Relaxed structures: ZnHg3STe3

In ZnHg3STe3, every Zn atom was replaced by Mg, Cd or Pb. Each began in the structure of ZnHg3STe3, and the atoms and the lattice relaxed within its symmetry.

ZnHg3STe3 (Pmm2), relaxed in PBEsol (VASP):
{"group": "Pmm2", "cell": {"a": 4.373, "b": 8.9, "c": 6.207}, "sites": [["Hg", "1b", 0, 0.5, 0.0182], ["Hg", "2h", 0.5, 0.2234, 0.5164], ["S", "1c", 0.5, 0, 0.7812], ["Te", "1d", 0.5, 0.5, 0.7371], ["Te", "2g", 0, 0.2264, 0.2348], ["Zn", "1a", 0, 0, 0.9609]]}

MgHg3STe3 (Pmm2), relaxed in PBEsol (VASP):
{"group": "Pmm2", "cell": {"a": 4.476, "b": 8.923, "c": 6.281}, "sites": [["Hg", "1b", 0, 0.5, 0.027], ["Hg", "2h", 0.5, 0.2344, 0.5135], ["Mg", "1a", 0, 0, 0.9379], ["S", "1c", 0.5, 0, 0.7623], ["Te", "1d", 0.5, 0.5, 0.7542], ["Te", "2g", 0, 0.2293, 0.2458]]}

CdHg3STe3 (Pmm2), relaxed in PBEsol (VASP):
{"group": "Pmm2", "cell": {"a": 4.489, "b": 8.986, "c": 6.333}, "sites": [["Cd", "1a", 0, 0, 0.9544], ["Hg", "1b", 0, 0.5, 0.0183], ["Hg", "2h", 0.5, 0.234, 0.5136], ["S", "1c", 0.5, 0, 0.7524], ["Te", "1d", 0.5, 0.5, 0.7509], ["Te", "2g", 0, 0.236, 0.2484]]}

PbHg3STe3 (Pmm2), relaxed in r2SCAN (VASP):
{"group": "Pmm2", "cell": {"a": 4.714, "b": 9.101, "c": 6.63}, "sites": [["Hg", "1b", 0, 0.5, 0.025], ["Hg", "2h", 0.5, 0.2524, 0.5112], ["Pb", "1a", 0, 0, 0.9363], ["S", "1c", 0.5, 0, 0.7033], ["Te", "1d", 0.5, 0.5, 0.7732], ["Te", "2g", 0, 0.2465, 0.2699]]}

CdHg3STe3 (Pmm2), held on the lattice of ZnHg3STe3, relaxed in PBEsol (VASP):
{"group": "Pmm2", "cell": {"a": 4.373, "b": 8.911, "c": 6.203}, "sites": [["Cd", "1a", 0, 0, 0.951], ["Hg", "1b", 0, 0.5, 0.0256], ["Hg", "2h", 0.5, 0.2355, 0.5165], ["S", "1c", 0.5, 0, 0.749], ["Te", "1d", 0.5, 0.5, 0.7503], ["Te", "2g", 0, 0.234, 0.2455]]}

CdHg3STe3 (Pmm2), held on the lattice of ZnHg3STe3, relaxed in r2SCAN (VASP):
{"group": "Pmm2", "cell": {"a": 4.403, "b": 8.996, "c": 6.258}, "sites": [["Cd", "1a", 0, 0, 0.9488], ["Hg", "1b", 0, 0.5, 0.0292], ["Hg", "2h", 0.5, 0.2372, 0.5165], ["S", "1c", 0.5, 0, 0.7472], ["Te", "1d", 0.5, 0.5, 0.7518], ["Te", "2g", 0, 0.2334, 0.245]]}
